Relaxed structures: Sc3CoAu2

The amount of Zn in Sc3CoAu2 was varied, by putting it in place of one Au atom in cells of 54, 24 and 12 atoms. In each cell the atoms and the lattice relaxed.

Sc3CoAu2 (P4/mmm), spin-polarized, relaxed in r2SCAN:
{"group": "P4/mmm", "cell": {"a": 3.265, "c": 10.223}, "sites": [["Au", "2h", 0.5, 0.5, 0.1768], ["Co", "1d", 0.5, 0.5, 0.5], ["Sc", "1a", 0, 0, 0], ["Sc", "2g", 0, 0, 0.3509]]}

Zn substituting for Au in Sc3CoAu2 (P4/mmm), 5.56% Zn, spin-polarized, relaxed in PBEsol:
{"group": "P4mm", "cell": {"a": 9.589, "c": 10.235}, "sites": [["Au", "1a", 0, 0, 0.8297], ["Au", "4d", 0.3334, 0.3334, 0.8217], ["Au", "4d", 0.3338, 0.3338, 0.1785], ["Au", "4e", 0, 0.3284, 0.1774], ["Au", "4e", 0, 0.3343, 0.8217], ["Co", "1a", 0, 0, 0.4977], ["Co", "4d", 0.3331, 0.3331, 0.4995], ["Co", "4e", 0, 0.334, 0.5003], ["Sc", "1b", 0.5, 0.5, 0.0002], ["Sc", "1b", 0.5, 0.5, 0.3547], ["Sc", "1b", 0.5, 0.5, 0.646], ["Sc", "4d", 0.166, 0.166, 0.3538], ["Sc", "4d", 0.1661, 0.1661, 0.6462], ["Sc", "4d", 0.1669, 0.1669, 0.0008], ["Sc", "4f", 0.1658, 0.5, 0.3533], ["Sc", "4f", 0.1665, 0.5, 0.0002], ["Sc", "4f", 0.1668, 0.5, 0.6456], ["Zn", "1a", 0, 0, 0.1766]]}

Zn substituting for Au in Sc3CoAu2 (P4/mmm), 5.56% Zn, spin-polarized, relaxed in r2SCAN:
{"group": "P4mm", "cell": {"a": 9.71, "c": 10.359}, "sites": [["Au", "1a", 0, 0, 0.8285], ["Au", "4d", 0.3336, 0.3336, 0.8225], ["Au", "4d", 0.3338, 0.3338, 0.1779], ["Au", "4e", 0, 0.3268, 0.177], ["Au", "4e", 0, 0.3353, 0.8214], ["Co", "1a", 0, 0, 0.4985], ["Co", "4d", 0.3332, 0.3332, 0.4994], ["Co", "4e", 0, 0.3337, 0.5004], ["Sc", "1b", 0.5, 0.5, 0.0004], ["Sc", "1b", 0.5, 0.5, 0.3524], ["Sc", "1b", 0.5, 0.5, 0.6475], ["Sc", "4d", 0.1665, 0.1665, 0.3525], ["Sc", "4d", 0.1668, 0.1668, 0.6484], ["Sc", "4d", 0.1672, 0.1672, 0], ["Sc", "4f", 0.1657, 0.5, 0.3512], ["Sc", "4f", 0.1663, 0.5, 0.0006], ["Sc", "4f", 0.1671, 0.5, 0.6472], ["Zn", "1a", 0, 0, 0.1792]]}

Zn substituting for Au in Sc3CoAu2 (P4/mmm), 12.5% Zn, spin-polarized, relaxed in PBEsol:
{"group": "I4mm", "cell": {"a": 6.444, "c": 20.106}, "sites": [["Au", "2a", 0, 0, 0.166], ["Au", "2a", 0, 0, 0.6604], ["Au", "2a", 0, 0, 0.8386], ["Au", "4b", 0, 0.5, 0.1607], ["Au", "4b", 0, 0.5, 0.3385], ["Co", "2a", 0, 0, 0.4986], ["Co", "2a", 0, 0, 0.9995], ["Co", "4b", 0, 0.5, 0.0004], ["Sc", "8c", 0.249, 0.249, 0.4257], ["Sc", "8c", 0.2494, 0.2494, 0.074], ["Sc", "8c", 0.2495, 0.2495, 0.75], ["Zn", "2a", 0, 0, 0.339]]}

Zn substituting for Au in Sc3CoAu2 (P4/mmm), 12.5% Zn, spin-polarized, relaxed in r2SCAN (doubtful):
{"group": "I4mm", "cell": {"a": 6.542, "c": 20.268}, "sites": [["Au", "2a", 0, 0, 0.1664], ["Au", "2a", 0, 0, 0.6606], ["Au", "2a", 0, 0, 0.8387], ["Au", "4b", 0, 0.5, 0.1609], ["Au", "4b", 0, 0.5, 0.338], ["Co", "2a", 0, 0, 0.4988], ["Co", "2a", 0, 0, 0.9994], ["Co", "4b", 0, 0.5, 0.0002], ["Sc", "8c", 0.2492, 0.2492, 0.7499], ["Sc", "8c", 0.2494, 0.2494, 0.425], ["Sc", "8c", 0.2497, 0.2497, 0.0748], ["Zn", "2a", 0, 0, 0.3391]]}

Zn substituting for Au in Sc3CoAu2 (P4/mmm), 25% Zn, spin-polarized, relaxed in PBEsol:
12
Lattice="-3.2017 3.2017 0 -3.2017 -3.2017 0 3.2017 0 10.1397" pbc="T T T"
Sc -3.202 0 0.013
Sc 0 0 0.013
Zn -1.601 -1.601 1.815
Au -1.601 1.601 1.787
Sc -3.202 0 3.567
Sc 0 0 3.567
Co -1.601 -1.601 5.032
Co -1.601 1.601 5.075
Sc -3.202 0 6.551
Sc 0 0 6.551
Au -1.601 -1.601 8.307
Au -1.601 1.601 8.419

Zn substituting for Au in Sc3CoAu2 (P4/mmm), 25% Zn, spin-polarized, relaxed in r2SCAN:
12
Lattice="-3.2516 3.2516 0 -3.2516 -3.2516 0 3.2516 0 10.2097" pbc="T T T"
Sc -3.252 0 0.008
Sc 0 0 0.008
Zn -1.626 -1.626 1.835
Au -1.626 1.626 1.793
Sc -3.252 0 3.573
Sc 0 0 3.573
Co -1.626 -1.626 5.071
Co -1.626 1.626 5.108
Sc -3.252 0 6.619
Sc 0 0 6.619
Au -1.626 -1.626 8.364
Au -1.626 1.626 8.478
